ZrFe5 (F-43m)

This crystal was modelled from ZrCo5 (F-43m) by replacing Co by Fe.

The DFT code relaxed the cell in r2SCAN, with the DFT code's soft PAW datasets, plane waves to 500 eV, Gaussian smearing of 0.1 eV. A copy was also relaxed with the hybrid HSE06, PBEsol and the machine-learned potential MACE-MPA-0.

Computing times, on virtual CPUs of a shared AMD EPYC server
Method | k-points | One run
r2SCAN | 10×10×10 | 70 s on 1 CPU
PBEsol | 10×10×10 | 52 s on 1 CPU
r2SCAN+rVV10 | 10×10×10 | 46 s on 1 CPU
HSE06 | 8×8×8 | 94 s on 12 CPUs
MACE-MPA-0 | n/a | under 1 s on 1 CPU
PBEsol+DMFT (w2dynamics) | 10×10×10 | not given
One run is the wall time to compute the 6-atom cell from scratch, at fixed geometry with those k-points, plus any analysis of its bands, orbitals and charges, which differs between methods. DMFT's k-points and times are for primitive cells, which can have fewer atoms, and one run covers its bands and all the iterations of its loop.

r2SCAN tends to overstate a metal's moments. HSE06 tends to make a metal's bands too wide and its moments too large, so a GGA is often nearer to measurement. The density of states is a broadened average over interpolated bands, and can be 20% or more from the value at the Fermi level itself. Bulk ZrFe5 was computed with parallel spins. At its relaxed geometry under PBEsol, one antiparallel start ends about 165 meV per magnetic atom higher, and no other order was tried.

Property | r2SCAN | HSE06 | PBEsol | MACE-MPA-0
Formation energy (eV/atom) | −0.116 | −0.093 | −0.140 | −0.107
Spin moment per atom (μB) | 1.95 | 2.04 | 1.69 | n/a
Volume per atom (Å³) | 13.55 | 14.07 | 12.68 | 13.53
Bulk modulus (GPa) | n/a | n/a | 183 | 163
Density of states within 0.4 eV of E_F (states/eV per atom) | 0.40 | 0.25 | 0.93 | n/a
Shear modulus (GPa) | n/a | n/a | 88 | 67
Debye temperature from elasticity (K) | n/a | n/a | 469 | 417

It has no band gap in r2SCAN, and the states at the Fermi level are mainly Fe d. It has none in HSE06 either. Dynamical mean-field theory (PBEsol+DMFT in w2dynamics; U = 6.6 eV and J = 0.82 eV on Fe d) describes the paramagnet at 600 K. Such results depend on U and J. The paramagnet is a bad metal, in which d electrons of Fe scatter too strongly to form quasiparticles, so it has no mass enhancement. It has unscreened d moments of up to 2.6 μB.

At 0 K, r2SCAN finds no imaginary vibration at the zone centre.

The crystal is cubic (F-43m). Its primitive cell in extended XYZ format, in Å:
6
Lattice="0 3.4383 3.4383 3.4383 0 3.4383 3.4383 3.4383 0" pbc="T T T"
Fe 5.157 5.157 5.157
Fe 4.294 2.582 4.294
Fe 4.294 4.294 2.582
Fe 2.582 2.582 2.582
Fe 2.582 4.294 4.294
Zr 0 0 0